Relaxed structures: BaSbAs

Hydrostatic pressure was applied to BaSbAs. The atoms and the lattice relaxed at each pressure.

BaSbAs (Amm2), relaxed in PBEsol (our DFT code):
{"group": "Amm2", "cell": {"a": 4.436, "b": 19.318, "c": 4.361}, "sites": [["As", "4e", 0.5, 0.2172, 0.5039], ["Ba", "4d", 0, 0.148, 0.0031], ["Sb", "2a", 0, 0, 0.4988], ["Sb", "2b", 0.5, 0, 0.0573]]}

BaSbAs (Amm2), relaxed in LDA (VASP):
{"group": "Amm2", "cell": {"a": 4.404, "b": 19.122, "c": 4.329}, "sites": [["As", "4e", 0.5, 0.2168, 0.5047], ["Ba", "4d", 0, 0.148, 0.004], ["Sb", "2a", 0, 0, 0.5001], ["Sb", "2b", 0.5, 0, 0.0528]]}

BaSbAs (Amm2), relaxed in r2SCAN+SOC (our DFT code):
{"group": "Amm2", "cell": {"a": 4.504, "b": 19.704, "c": 4.428}, "sites": [["As", "4e", 0.5, 0.2182, 0.502], ["Ba", "4d", 0, 0.1484, 0.0006], ["Sb", "2a", 0, 0, 0.4946], ["Sb", "2b", 0.5, 0, 0.0704]]}

BaSbAs (Amm2), relaxed in rMS-RPBEl (VASP):
{"group": "Amm2", "cell": {"a": 4.505, "b": 19.903, "c": 4.423}, "sites": [["As", "4e", 0.5, 0.2184, 0.5042], ["Ba", "4d", 0, 0.1479, 0.0034], ["Sb", "2a", 0, 0, 0.4968], ["Sb", "2b", 0.5, 0, 0.0579]]}

BaSbAs (Amm2), relaxed in HSE06 (our DFT code):
{"group": "Amm2", "cell": {"a": 4.453, "b": 19.76, "c": 4.447}, "sites": [["As", "4e", 0.5, 0.2196, 0.5006], ["Ba", "4d", 0, 0.1481, 0.9992], ["Sb", "2a", 0, 0, 0.494], ["Sb", "2b", 0.5, 0, 0.0765]]}

BaSbAs (Amm2), relaxed in HSEsol (our DFT code):
{"group": "Amm2", "cell": {"a": 4.398, "b": 19.509, "c": 4.397}, "sites": [["As", "4e", 0.5, 0.2193, 0.5011], ["Ba", "4d", 0, 0.148, 0.9999], ["Sb", "2a", 0, 0, 0.4955], ["Sb", "2b", 0.5, 0, 0.0724]]}

BaSbAs (Amm2), relaxed in vdW-DF (SIESTA):
{"group": "Amm2", "cell": {"a": 4.642, "b": 19.93, "c": 4.593}, "sites": [["As", "4e", 0.5, 0.2162, 0.5018], ["Ba", "4d", 0, 0.1484, 0.9994], ["Sb", "2a", 0, 0, 0.4942], ["Sb", "2b", 0.5, 0, 0.0736]]}

BaSbAs (Amm2), at 1.5 GPa, relaxed in r2SCAN (our DFT code):
{"group": "Amm2", "cell": {"a": 4.449, "b": 19.452, "c": 4.382}, "sites": [["As", "4e", 0.5, 0.2178, 0.5022], ["Ba", "4d", 0, 0.1478, 0.0011], ["Sb", "2a", 0, 0, 0.4976], ["Sb", "2b", 0.5, 0, 0.0659]]}

BaSbAs (Amm2), at 1.5 GPa, relaxed in PBEsol (our DFT code):
{"group": "Amm2", "cell": {"a": 4.393, "b": 19.042, "c": 4.316}, "sites": [["As", "4e", 0.5, 0.2166, 0.5048], ["Ba", "4d", 0, 0.1479, 0.0043], ["Sb", "2a", 0, 0, 0.5011], ["Sb", "2b", 0.5, 0, 0.0507]]}

BaSbAs (Amm2), at 1.5 GPa, relaxed in LDA (VASP):
{"group": "Amm2", "cell": {"a": 4.365, "b": 18.863, "c": 4.285}, "sites": [["As", "4e", 0.5, 0.2162, 0.5059], ["Ba", "4d", 0, 0.1479, 0.0055], ["Sb", "2a", 0, 0, 0.5024], ["Sb", "2b", 0.5, 0, 0.0447]]}

BaSbAs (Amm2), at 1.5 GPa, relaxed in r2SCAN+SOC (our DFT code):
{"group": "Amm2", "cell": {"a": 4.452, "b": 19.434, "c": 4.383}, "sites": [["As", "4e", 0.5, 0.2177, 0.5024], ["Ba", "4d", 0, 0.1482, 0.0012], ["Sb", "2a", 0, 0, 0.4973], ["Sb", "2b", 0.5, 0, 0.0655]]}

BaSbAs (Amm2), at 1.5 GPa, relaxed in rMS-RPBEl (VASP):
{"group": "Amm2", "cell": {"a": 4.45, "b": 19.59, "c": 4.371}, "sites": [["As", "4e", 0.5, 0.2178, 0.5054], ["Ba", "4d", 0, 0.1477, 0.005], ["Sb", "2a", 0, 0, 0.4998], ["Sb", "2b", 0.5, 0, 0.0494]]}

BaSbAs (Amm2), at 1.5 GPa, relaxed in HSE06 (our DFT code):
{"group": "Amm2", "cell": {"a": 4.401, "b": 19.481, "c": 4.401}, "sites": [["As", "4e", 0.5, 0.219, 0.5011], ["Ba", "4d", 0, 0.1479, 0.9999], ["Sb", "2a", 0, 0, 0.4965], ["Sb", "2b", 0.5, 0, 0.0717]]}

BaSbAs (Amm2), at 1.5 GPa, relaxed in HSEsol (our DFT code):
{"group": "Amm2", "cell": {"a": 4.355, "b": 19.243, "c": 4.355}, "sites": [["As", "4e", 0.5, 0.2186, 0.4983], ["Ba", "4d", 0, 0.148, 0.9994], ["Sb", "2a", 0, 0, 0.5027], ["Sb", "2b", 0.5, 0, 0.9319]]}

BaSbAs (Amm2), at 1.5 GPa, relaxed in vdW-DF (SIESTA):
{"group": "Amm2", "cell": {"a": 4.584, "b": 19.585, "c": 4.538}, "sites": [["As", "4e", 0.5, 0.2156, 0.5019], ["Ba", "4d", 0, 0.1483, 0.9998], ["Sb", "2a", 0, 0, 0.4972], ["Sb", "2b", 0.5, 0, 0.0696]]}

BaSbAs (Amm2), at 3 GPa, relaxed in r2SCAN (our DFT code):
{"group": "Amm2", "cell": {"a": 4.406, "b": 19.217, "c": 4.342}, "sites": [["As", "4e", 0.5, 0.2173, 0.5029], ["Ba", "4d", 0, 0.1477, 0.0018], ["Sb", "2a", 0, 0, 0.4998], ["Sb", "2b", 0.5, 0, 0.0609]]}

BaSbAs (Amm2), at 3 GPa, relaxed in PBEsol (our DFT code):
{"group": "Amm2", "cell": {"a": 4.358, "b": 18.798, "c": 4.272}, "sites": [["As", "4e", 0.5, 0.216, 0.5063], ["Ba", "4d", 0, 0.148, 0.006], ["Sb", "2a", 0, 0, 0.5034], ["Sb", "2b", 0.5, 0, 0.0422]]}

BaSbAs (Amm2), at 3 GPa, relaxed in r2SCAN+SOC (our DFT code):
{"group": "Amm2", "cell": {"a": 4.407, "b": 19.206, "c": 4.344}, "sites": [["As", "4e", 0.5, 0.2173, 0.5031], ["Ba", "4d", 0, 0.1481, 0.002], ["Sb", "2a", 0, 0, 0.4995], ["Sb", "2b", 0.5, 0, 0.0603]]}

BaSbAs (Amm2), at 3 GPa, relaxed in rMS-RPBEl (VASP):
{"group": "Amm2", "cell": {"a": 4.406, "b": 19.324, "c": 4.32}, "sites": [["As", "4e", 0.5, 0.2172, 0.5071], ["Ba", "4d", 0, 0.1478, 0.0069], ["Sb", "2a", 0, 0, 0.5031], ["Sb", "2b", 0.5, 0, 0.0389]]}

BaSbAs (Amm2), at 3 GPa, relaxed in HSE06 (our DFT code):
{"group": "Amm2", "cell": {"a": 4.359, "b": 19.236, "c": 4.36}, "sites": [["As", "4e", 0.5, 0.2183, 0.4984], ["Ba", "4d", 0, 0.148, 0.9995], ["Sb", "2a", 0, 0, 0.5014], ["Sb", "2b", 0.5, 0, 0.9327]]}

BaSbAs (Amm2), at 3 GPa, relaxed in HSEsol (our DFT code):
{"group": "Amm2", "cell": {"a": 4.315, "b": 19.009, "c": 4.313}, "sites": [["As", "4e", 0.5, 0.218, 0.5022], ["Ba", "4d", 0, 0.148, 0.0012], ["Sb", "2a", 0, 0, 0.4994], ["Sb", "2b", 0.5, 0, 0.0638]]}

BaSbAs (Amm2), at 3 GPa, relaxed in vdW-DF (SIESTA):
{"group": "Amm2", "cell": {"a": 4.537, "b": 19.289, "c": 4.49}, "sites": [["As", "4e", 0.5, 0.215, 0.5024], ["Ba", "4d", 0, 0.1483, 0.0005], ["Sb", "2a", 0, 0, 0.4993], ["Sb", "2b", 0.5, 0, 0.0651]]}

BaSbAs (started in Amm2), at 4.5 GPa, relaxed in r2SCAN (our DFT code):
{"group": "Cmmm", "cell": {"a": 4.26, "b": 19.069, "c": 4.375}, "sites": [["As", "4j", 0, 0.2832, 0.5], ["Ba", "4i", 0, 0.1479, 0], ["Sb", "2b", 0, 0.5, 0], ["Sb", "2d", 0, 0, 0.5]]}

BaSbAs (started in Amm2), at 4.5 GPa, relaxed in PBEsol (our DFT code):
{"group": "Cmmm", "cell": {"a": 4.205, "b": 18.537, "c": 4.35}, "sites": [["As", "4j", 0, 0.2853, 0.5], ["Ba", "4i", 0, 0.1484, 0], ["Sb", "2b", 0, 0.5, 0], ["Sb", "2d", 0, 0, 0.5]]}

BaSbAs (started in Amm2), at 4.5 GPa, relaxed in LDA (VASP):
{"group": "Cmmm", "cell": {"a": 4.167, "b": 18.29, "c": 4.352}, "sites": [["As", "4j", 0, 0.2866, 0.5], ["Ba", "4i", 0, 0.1485, 0], ["Sb", "2b", 0, 0.5, 0], ["Sb", "2d", 0, 0, 0.5]]}

BaSbAs (started in Amm2), at 4.5 GPa, relaxed in r2SCAN+SOC (our DFT code):
{"group": "Cmmm", "cell": {"a": 4.271, "b": 19.067, "c": 4.366}, "sites": [["As", "4j", 0, 0.2831, 0.5], ["Ba", "4i", 0, 0.1481, 0], ["Sb", "2b", 0, 0.5, 0], ["Sb", "2d", 0, 0, 0.5]]}

BaSbAs (started in Amm2), at 4.5 GPa, relaxed in rMS-RPBEl (VASP):
{"group": "Cmmm", "cell": {"a": 4.263, "b": 19.084, "c": 4.378}, "sites": [["As", "4j", 0, 0.2835, 0.5], ["Ba", "4i", 0, 0.148, 0], ["Sb", "2b", 0, 0.5, 0], ["Sb", "2d", 0, 0, 0.5]]}

BaSbAs (started in Amm2), at 4.5 GPa, relaxed in HSE06 (our DFT code):
{"group": "Cmmm", "cell": {"a": 4.261, "b": 19.043, "c": 4.332}, "sites": [["As", "4j", 0, 0.2826, 0.5], ["Ba", "4i", 0, 0.1483, 0], ["Sb", "2b", 0, 0.5, 0], ["Sb", "2d", 0, 0, 0.5]]}

BaSbAs (started in Amm2), at 4.5 GPa, relaxed in HSEsol (our DFT code):
{"group": "Cmmm", "cell": {"a": 4.218, "b": 18.796, "c": 4.302}, "sites": [["As", "4j", 0, 0.2832, 0.5], ["Ba", "4i", 0, 0.1482, 0], ["Sb", "2b", 0, 0.5, 0], ["Sb", "2d", 0, 0, 0.5]]}

BaSbAs (started in Amm2), at 4.5 GPa, relaxed in vdW-DF (SIESTA):
{"group": "Cmmm", "cell": {"a": 4.403, "b": 19.086, "c": 4.503}, "sites": [["As", "4j", 0, 0.2856, 0.5], ["Ba", "4i", 0, 0.1481, 0], ["Sb", "2b", 0, 0.5, 0], ["Sb", "2d", 0, 0, 0.5]]}
